Relaxed structures: Mg2CdZnO4

Films of Mg2CdZnO4 with (11-20) faces were cut to different thicknesses. Each has the bulk's composition, and bare surfaces. Indices refer to the conventional cell of the ordered crystal (P3m1). The in-plane lattice was held at the bulk's, and all atoms relaxed.

Mg2CdZnO4 (P3m1), relaxed in PBEsol:
{"group": "P3m1", "cell": {"a": 3.323, "c": 10.751}, "sites": [["Cd", "1a", 0, 0, 0.7555], ["Mg", "1c", "2/3", "1/3", 0.0124], ["Mg", "1c", "2/3", "1/3", 0.4842], ["O", "1a", 0, 0, 0.4333], ["O", "1a", 0, 0, 0.9605], ["O", "1c", "2/3", "1/3", 0.1962], ["O", "1c", "2/3", "1/3", 0.667], ["Zn", "1a", 0, 0, 0.2514]]}

The (11-20) surface of Mg2CdZnO4 (P3m1), 5.0 Å film, relaxed in PBEsol:
24
Lattice="10.7514 0 0 0 5.7555 0 0 0 16.3228" pbc="T T F"
O 3.581 4.903 6.305
Cd 2.596 3.073 6.506
O 0.524 2.853 6.564
O 6.107 2.857 6.583
Mg 5.442 4.647 6.625
O 8.68 4.779 6.566
Mg 10.568 4.617 6.678
Zn 7.938 3.068 6.8
Zn 8.053 0.012 8.161
Mg 10.728 1.843 8.161
Mg 5.482 1.862 8.161
O 8.726 1.873 8.161
O 3.521 2 8.161
O 0.53 5.693 8.161
Cd 2.77 5.738 8.161
O 6.058 5.717 8.161
Zn 7.938 3.068 9.523
Mg 10.568 4.617 9.645
O 6.107 2.857 9.74
Mg 5.442 4.647 9.698
O 0.524 2.853 9.759
Cd 2.596 3.073 9.817
O 8.68 4.779 9.757
O 3.581 4.903 10.018

The (11-20) surface of Mg2CdZnO4 (P3m1), 6.6 Å film, relaxed in PBEsol:
32
Lattice="10.7514 0 0 0 5.7555 0 0 0 17.9843" pbc="T T F"
O 3.607 4.896 6.197
Cd 2.615 3.081 6.509
O 0.54 2.878 6.597
O 6.111 2.877 6.635
Mg 5.45 4.661 6.625
O 8.65 4.771 6.568
Mg 10.532 4.614 6.717
Zn 7.932 3.069 6.933
Cd 2.713 5.745 7.974
Zn 8.033 0.023 8.103
Mg 10.721 1.858 8.146
O 0.507 5.708 8.147
Mg 5.468 1.87 8.156
O 8.72 1.874 8.232
O 3.505 1.988 8.151
O 6.054 5.726 8.155
O 0.507 2.83 9.837
O 6.054 2.848 9.83
Mg 5.468 4.747 9.829
Mg 10.721 4.735 9.838
O 8.72 4.752 9.752
O 3.505 4.866 9.833
Zn 8.033 2.9 9.881
Cd 2.713 2.867 10.01
Zn 7.932 0.191 11.051
O 6.111 -0.001 11.349
Mg 10.532 1.736 11.268
O 0.54 0 11.387
Mg 5.45 1.783 11.359
O 8.65 1.893 11.416
Cd 2.615 0.203 11.475
O 3.607 2.018 11.787

The (11-20) surface of Mg2CdZnO4 (P3m1), 8.3 Å film, relaxed in PBEsol:
40
Lattice="10.7514 0 0 0 5.7555 0 0 0 19.6457" pbc="T T F"
O 3.607 4.901 6.179
Cd 2.605 3.085 6.426
O 0.533 2.885 6.598
O 6.114 2.888 6.623
Mg 5.447 4.67 6.634
O 8.658 4.786 6.614
Mg 10.538 4.626 6.733
Zn 7.931 3.08 6.916
O 3.516 1.974 8.043
Cd 2.723 5.726 7.979
Zn 8.033 0.009 8.18
Mg 5.475 1.878 8.15
O 8.709 1.873 8.219
Mg 10.702 1.869 8.155
O 0.51 5.724 8.168
O 6.05 5.733 8.17
O 0.459 2.848 9.823
O 6.064 2.832 9.823
Cd 2.655 2.86 9.823
Zn 8.044 2.868 9.823
Mg 5.503 4.755 9.823
O 8.666 4.771 9.823
Mg 10.678 4.768 9.823
O 3.525 4.852 9.823
O 8.709 1.873 11.426
Zn 8.033 0.009 11.466
Mg 5.475 1.878 11.496
Mg 10.702 1.869 11.49
O 0.51 5.724 11.478
O 6.05 5.733 11.475
O 3.516 1.974 11.603
Cd 2.723 5.726 11.666
Zn 7.931 3.08 12.73
Mg 10.538 4.626 12.913
O 0.533 2.885 13.048
O 6.114 2.888 13.022
Mg 5.447 4.67 13.012
O 8.658 4.786 13.031
Cd 2.605 3.085 13.22
O 3.607 4.901 13.467
